Crystal record: KGdRu2O6 (P4/mmm)

This crystal was derived from NaLaRu2O6 (P4/mmm; itself made from SrRuO3 by substitution) by replacing Na by K, then replacing La by Gd.

Method
Structure relaxed by PBEsol in the program VASP. Also run on that structure: LAK (VASP). Relaxed separately: the machine-learned potential SevenNet-l3i5.

Computing times, on virtual CPUs of a shared Intel Xeon server
Method | k-points | One run
PBEsol (VASP) | 8×8×4 | 5.6 min on 12 CPUs
LAK (VASP) | 8×8×4 | 39 min on 4 CPUs
SevenNet-l3i5 | n/a | 1 s on 1 CPU
One run is the wall time to compute the 10-atom cell from scratch, at fixed geometry with those k-points, plus any analysis of its bands, orbitals and charges, which differs between methods.

A machine-learned potential finds that this structure, once disturbed, distorts and gains at least 43 meV per atom. In a related crystal, the spin moment per atom still moved on a denser k-mesh. PBEsol often misses the gap of magnetic compounds like this one. PBEsol: Without U the 4f levels lie too near the Fermi level. LAK: Without U the 4f levels lie too near the Fermi level. The density of states is a broadened average over interpolated bands, and can be 20% or more from the value at the Fermi level itself. The spins were started parallel, and another order may lie lower.

Properties
Property | PBEsol | SevenNet-l3i5 | LAK
Formation energy (eV/atom) | −1.763 | −1.606 | n/a
Spin moment per atom (μB) | 0.76 | n/a | 1.10
Volume per atom (Å³) | 11.67 | 12.37 | n/a
Bulk modulus (GPa) | n/a | 177 | n/a
Density of states at E_F (states/eV per atom) | 0.66 | n/a | 0.32

It has no band gap in PBEsol, and the states at the Fermi level are mainly Ru d and O p.

Stability
At 0 K, SevenNet-l3i5 finds it unstable, with imaginary vibration at the zone centre (down to 84i cm⁻¹).

Structure
The crystal is tetragonal (P4/mmm). Its primitive cell in fractional coordinates:
a, b, c = 3.932, 3.932, 7.548 Å; α, β, γ = 90°, 90°, 90°
O 0 0 0
O 0 0.5 0.7129
O 0.5 0 0.7129
O 0 0 0.5
O 0 0.5 0.2871
O 0.5 0 0.2871
K 0.5 0.5 0
Ru 0 0 0.754
Ru 0 0 0.246
Gd 0.5 0.5 0.5